Relaxed structures: Cd2Zn4STe2Se3

Biaxial strain was applied to Cd2Zn4STe2Se3 in the (001) plane. Positive strain is tensile. Indices refer to the conventional cell of the ordered crystal (Cm). The atoms and the rest of the lattice relaxed, so that the only stress is the imposed one.

Cd2Zn4STe2Se3 (Cm), -1% biaxial strain in the (001) plane, relaxed in HSE06 (VASP):
{"group": "Cm", "cell": {"a": 21.628, "b": 4.17, "c": 7.321, "beta": 109.08}, "sites": [["Cd", "2a", 0.0825, 0.5, 0.2577], ["Cd", "2a", 0.0932, 0, 0.7565], ["S", "2a", 0.132, 0.5, 0.6257], ["Se", "2a", 0.1312, 0, 0.1365], ["Se", "2a", 0.289, 0, 0.6265], ["Se", "2a", 0.4532, 0, 0.1161], ["Te", "2a", 0.2889, 0.5, 0.1168], ["Te", "2a", 0.4557, 0.5, 0.6203], ["Zn", "2a", 0.2462, 0.5, 0.7319], ["Zn", "2a", 0.251, 0, 0.2694], ["Zn", "2a", 0.4105, 0, 0.7558], ["Zn", "2a", 0.4165, 0.5, 0.2369]]}

Cd2Zn4STe2Se3 (Cm), -1% biaxial strain in the (001) plane, relaxed in PBEsol (GPAW):
{"group": "Cm", "cell": {"a": 21.358, "b": 4.121, "c": 7.228, "beta": 109.01}, "sites": [["Cd", "2a", 0.4069, 0.5, 0.2438], ["Cd", "2a", 0.4178, 0, 0.7423], ["S", "2a", 0.368, 0, 0.3746], ["Se", "2a", 0.0471, 0.5, 0.8844], ["Se", "2a", 0.2109, 0.5, 0.3729], ["Se", "2a", 0.3685, 0.5, 0.8633], ["Te", "2a", 0.0443, 0, 0.3801], ["Te", "2a", 0.2112, 0, 0.8835], ["Zn", "2a", 0.0836, 0, 0.7629], ["Zn", "2a", 0.0894, 0.5, 0.2445], ["Zn", "2a", 0.2486, 0.5, 0.7299], ["Zn", "2a", 0.2538, 0, 0.2677]]}

Cd2Zn4STe2Se3 (Cm), -1% biaxial strain in the (001) plane, relaxed in r2SCAN (VASP):
{"group": "Cm", "cell": {"a": 21.553, "b": 4.155, "c": 7.287, "beta": 109.01}, "sites": [["Cd", "2a", 0.4064, 0.5, 0.2433], ["Cd", "2a", 0.4183, 0, 0.7429], ["S", "2a", 0.3671, 0, 0.3745], ["Se", "2a", 0.0477, 0.5, 0.8846], ["Se", "2a", 0.2109, 0.5, 0.374], ["Se", "2a", 0.3684, 0.5, 0.8625], ["Te", "2a", 0.0443, 0, 0.3792], ["Te", "2a", 0.2112, 0, 0.8835], ["Zn", "2a", 0.0837, 0, 0.762], ["Zn", "2a", 0.0898, 0.5, 0.2446], ["Zn", "2a", 0.2489, 0.5, 0.7306], ["Zn", "2a", 0.2534, 0, 0.2684]]}

Cd2Zn4STe2Se3 (Cm), -2% biaxial strain in the (001) plane, relaxed in HSE06 (VASP):
{"group": "Cm", "cell": {"a": 21.41, "b": 4.128, "c": 7.358, "beta": 108.74}, "sites": [["Cd", "2a", 0.4067, 0.5, 0.2392], ["Cd", "2a", 0.4173, 0, 0.7375], ["S", "2a", 0.3682, 0, 0.3736], ["Se", "2a", 0.0469, 0.5, 0.8874], ["Se", "2a", 0.2111, 0.5, 0.375], ["Se", "2a", 0.3689, 0.5, 0.863], ["Te", "2a", 0.0445, 0, 0.3839], ["Te", "2a", 0.2114, 0, 0.8852], ["Zn", "2a", 0.0834, 0, 0.7645], ["Zn", "2a", 0.0891, 0.5, 0.2447], ["Zn", "2a", 0.2487, 0.5, 0.7291], ["Zn", "2a", 0.2536, 0, 0.2671]]}

Cd2Zn4STe2Se3 (Cm), -2% biaxial strain in the (001) plane, relaxed in PBEsol (GPAW):
{"group": "Cm", "cell": {"a": 21.142, "b": 4.079, "c": 7.268, "beta": 108.65}, "sites": [["Cd", "2a", 0.0824, 0.5, 0.2632], ["Cd", "2a", 0.0931, 0, 0.761], ["S", "2a", 0.1318, 0.5, 0.6265], ["Se", "2a", 0.1313, 0, 0.1374], ["Se", "2a", 0.2891, 0, 0.6254], ["Se", "2a", 0.4529, 0, 0.1117], ["Te", "2a", 0.2884, 0.5, 0.1144], ["Te", "2a", 0.4555, 0.5, 0.6153], ["Zn", "2a", 0.2464, 0.5, 0.7334], ["Zn", "2a", 0.2516, 0, 0.2716], ["Zn", "2a", 0.411, 0, 0.7548], ["Zn", "2a", 0.4165, 0.5, 0.2355]]}

Cd2Zn4STe2Se3 (Cm), -2% biaxial strain in the (001) plane, relaxed in r2SCAN (VASP):
{"group": "Cm", "cell": {"a": 21.335, "b": 4.113, "c": 7.325, "beta": 108.6}, "sites": [["Cd", "2a", 0.4064, 0.5, 0.2371], ["Cd", "2a", 0.4181, 0, 0.736], ["S", "2a", 0.3673, 0, 0.3721], ["Se", "2a", 0.0476, 0.5, 0.89], ["Se", "2a", 0.2108, 0.5, 0.3749], ["Se", "2a", 0.3685, 0.5, 0.8604], ["Te", "2a", 0.0445, 0, 0.3857], ["Te", "2a", 0.2116, 0, 0.8852], ["Zn", "2a", 0.0839, 0, 0.7664], ["Zn", "2a", 0.0893, 0.5, 0.2468], ["Zn", "2a", 0.2486, 0.5, 0.7282], ["Zn", "2a", 0.2533, 0, 0.2672]]}

Cd2Zn4STe2Se3 (Cm), -3% biaxial strain in the (001) plane, relaxed in HSE06 (VASP):
{"group": "Cm", "cell": {"a": 21.191, "b": 4.086, "c": 7.397, "beta": 108.36}, "sites": [["Cd", "2a", 0.4069, 0.5, 0.2343], ["Cd", "2a", 0.4171, 0, 0.7319], ["S", "2a", 0.3685, 0, 0.3723], ["Se", "2a", 0.0468, 0.5, 0.8913], ["Se", "2a", 0.2111, 0.5, 0.3767], ["Se", "2a", 0.3691, 0.5, 0.862], ["Te", "2a", 0.0448, 0, 0.3884], ["Te", "2a", 0.2117, 0, 0.8874], ["Zn", "2a", 0.0833, 0, 0.7663], ["Zn", "2a", 0.0889, 0.5, 0.2454], ["Zn", "2a", 0.2484, 0.5, 0.7277], ["Zn", "2a", 0.2535, 0, 0.2663]]}

Cd2Zn4STe2Se3 (Cm), -3% biaxial strain in the (001) plane, relaxed in PBEsol (GPAW):
{"group": "Cm", "cell": {"a": 20.927, "b": 4.037, "c": 7.309, "beta": 108.24}, "sites": [["Cd", "2a", 0.0825, 0.5, 0.27], ["Cd", "2a", 0.0931, 0, 0.7671], ["S", "2a", 0.1315, 0.5, 0.6286], ["Se", "2a", 0.1311, 0, 0.1393], ["Se", "2a", 0.289, 0, 0.6237], ["Se", "2a", 0.453, 0, 0.1065], ["Te", "2a", 0.2881, 0.5, 0.1123], ["Te", "2a", 0.4553, 0.5, 0.6093], ["Zn", "2a", 0.2466, 0.5, 0.7346], ["Zn", "2a", 0.2519, 0, 0.2732], ["Zn", "2a", 0.4113, 0, 0.7529], ["Zn", "2a", 0.4166, 0.5, 0.2324]]}

Cd2Zn4STe2Se3 (Cm), -3% biaxial strain in the (001) plane, relaxed in r2SCAN (VASP):
{"group": "Cm", "cell": {"a": 21.117, "b": 4.071, "c": 7.363, "beta": 108.19}, "sites": [["Cd", "2a", 0.4066, 0.5, 0.2315], ["Cd", "2a", 0.4179, 0, 0.7302], ["S", "2a", 0.3678, 0, 0.3706], ["Se", "2a", 0.0474, 0.5, 0.8947], ["Se", "2a", 0.2111, 0.5, 0.3765], ["Se", "2a", 0.3685, 0.5, 0.859], ["Te", "2a", 0.0448, 0, 0.3908], ["Te", "2a", 0.2117, 0, 0.8873], ["Zn", "2a", 0.0835, 0, 0.7686], ["Zn", "2a", 0.0892, 0.5, 0.2483], ["Zn", "2a", 0.2481, 0.5, 0.7266], ["Zn", "2a", 0.2534, 0, 0.266]]}

Cd2Zn4STe2Se3 (Cm), -3% biaxial strain in the (001) plane, other dimensions held, relaxed in HSE06 (VASP):
{"group": "Cm", "cell": {"a": 21.191, "b": 4.086, "c": 7.26, "beta": 108.88}, "sites": [["Cd", "2a", 0.4065, 0.5, 0.2389], ["Cd", "2a", 0.418, 0, 0.7385], ["S", "2a", 0.3682, 0, 0.3739], ["Se", "2a", 0.0473, 0.5, 0.888], ["Se", "2a", 0.2109, 0.5, 0.3741], ["Se", "2a", 0.3688, 0.5, 0.8621], ["Te", "2a", 0.0444, 0, 0.3838], ["Te", "2a", 0.2116, 0, 0.8853], ["Zn", "2a", 0.0834, 0, 0.7645], ["Zn", "2a", 0.0891, 0.5, 0.2453], ["Zn", "2a", 0.2484, 0.5, 0.7282], ["Zn", "2a", 0.2535, 0, 0.2673]]}

Cd2Zn4STe2Se3 (Cm), -3% biaxial strain in the (001) plane, other dimensions held, relaxed in PBEsol (GPAW):
{"group": "Cm", "cell": {"a": 20.927, "b": 4.037, "c": 7.165, "beta": 108.82}, "sites": [["Cd", "2a", 0.0815, 0.5, 0.2624], ["Cd", "2a", 0.0936, 0, 0.762], ["S", "2a", 0.1318, 0.5, 0.6265], ["Se", "2a", 0.1314, 0, 0.1392], ["Se", "2a", 0.2893, 0, 0.6267], ["Se", "2a", 0.4523, 0, 0.1105], ["Te", "2a", 0.2882, 0.5, 0.1142], ["Te", "2a", 0.4559, 0.5, 0.6149], ["Zn", "2a", 0.2466, 0.5, 0.7328], ["Zn", "2a", 0.2519, 0, 0.2726], ["Zn", "2a", 0.4111, 0, 0.7535], ["Zn", "2a", 0.4164, 0.5, 0.2347]]}

Cd2Zn4STe2Se3 (Cm), -3% biaxial strain in the (001) plane, other dimensions held, relaxed in r2SCAN (VASP):
{"group": "Cm", "cell": {"a": 21.117, "b": 4.071, "c": 7.225, "beta": 108.79}, "sites": [["Cd", "2a", 0.0813, 0.5, 0.2609], ["Cd", "2a", 0.0938, 0, 0.762], ["S", "2a", 0.1323, 0.5, 0.6259], ["Se", "2a", 0.1319, 0, 0.1396], ["Se", "2a", 0.2892, 0, 0.626], ["Se", "2a", 0.452, 0, 0.1111], ["Te", "2a", 0.2883, 0.5, 0.114], ["Te", "2a", 0.4556, 0.5, 0.6161], ["Zn", "2a", 0.2465, 0.5, 0.7316], ["Zn", "2a", 0.2521, 0, 0.2727], ["Zn", "2a", 0.4107, 0, 0.7546], ["Zn", "2a", 0.4163, 0.5, 0.2355]]}
